Crystal record: LaRu3GeSi (P-6c2)

The starting structure is that of LaRu3Si2 (P6_3/m), with 1/2 of the Si replaced by Ge in one ordered arrangement.

We optimised the atoms and lattice with plane-wave PBEsol in GPAW, keeping the symmetry.

Computing times, on virtual CPUs of a shared server
Method | k-points | One run
PBEsol (GPAW) | 7×7×4 | 2.4 min on 6 CPUs
r2SCAN (VASP) | 7×7×4 | not given
One run is the wall time to compute the 12-atom cell from scratch, at fixed geometry with those k-points, plus any analysis of its bands, orbitals and charges, which differs between methods.

The density of states is a broadened average over interpolated bands, and can be 20% or more from the value at the Fermi level itself. The k-mesh alone can make changes of about 3% in the density of states, so its trend here is hardly resolved.

Property | PBEsol
Formation energy (eV/atom) | −0.535
Density of states within 0.4 eV of E_F (states/eV per atom) | 0.81

The machine-learned potential MACE-MPA-0 relaxes the crystal into a higher symmetry, or very nearly so.

The crystal is hexagonal (P-6c2). Its primitive cell in POSCAR format:
LaRu3GeSi
1.0
5.6008 0 0
-2.8004 4.8505 0
0 0 7.3776
Si Ge Ru La
2 2 6 2
Direct
0.3333 0.6667 0.25
0.3333 0.6667 0.75
0 0 0.75
0 0 0.25
0.1911 0.3388 0
0.1911 0.8523 0.5
0.6612 0.8523 0
0.1477 0.3388 0.5
0.1477 0.8089 0
0.6612 0.8089 0.5
0.6667 0.3333 0.75
0.6667 0.3333 0.25